Trigonal Sn4BNS2 from first principles

Sn4BNS2 was built from Ti4BNS2 (P-3m1; itself made from Nb2SC by substitution) by replacing Ti by Sn.

The geometry is from PBEsol (VASP, 520 eV cutoff) under symmetry constraints. Values from the machine-learned potential PET-OMat-S follow a separate relaxation.

Computing times, on virtual CPUs of a shared server
Method | k-points | One run
PBEsol (VASP) | 14×14×4 | 2.9 min on 2 CPUs
PET-OMat-S | n/a | under 1 s on 1 CPU
One run is the wall time to compute the 8-atom cell from scratch, at fixed geometry with those k-points, plus any analysis of its bands, orbitals and charges, which differs between methods.

A machine-learned potential finds that this structure, once disturbed, distorts and gains at least 101 meV per atom. The density of states is a broadened average over interpolated bands, and can be 20% or more from the value at the Fermi level itself. The formation energy's elemental references include the S8 molecule.

Property | Method and value
Formation energy (eV/atom) | PBEsol gives 0.132, PET-OMat-S gives 0.229
Volume per atom (Å³) | PBEsol gives 18.17, PET-OMat-S gives 19.80
Bulk modulus (GPa) | PET-OMat-S gives 31
Density of states at E_F (states/eV per atom) | PBEsol gives 0.37

It has no band gap in PBEsol.

At 0 K, PET-OMat-S finds it unstable, with imaginary vibration at the zone centre (down to 93i cm⁻¹). In PBEsol it is unstable against its elements.

The crystal is trigonal (P-3m1). Its primitive cell in extended XYZ format, in Å:
8
Lattice="3.6357 0 0 -1.8178 3.1486 0 0 0 12.6969" pbc="T T T"
B 0 0 0
N 0 0 6.348
S 0 2.099 9.433
S 1.818 1.05 3.264
Sn 1.818 1.05 11.456
Sn 0 2.099 5.037
Sn 0 2.099 1.241
Sn 1.818 1.05 7.66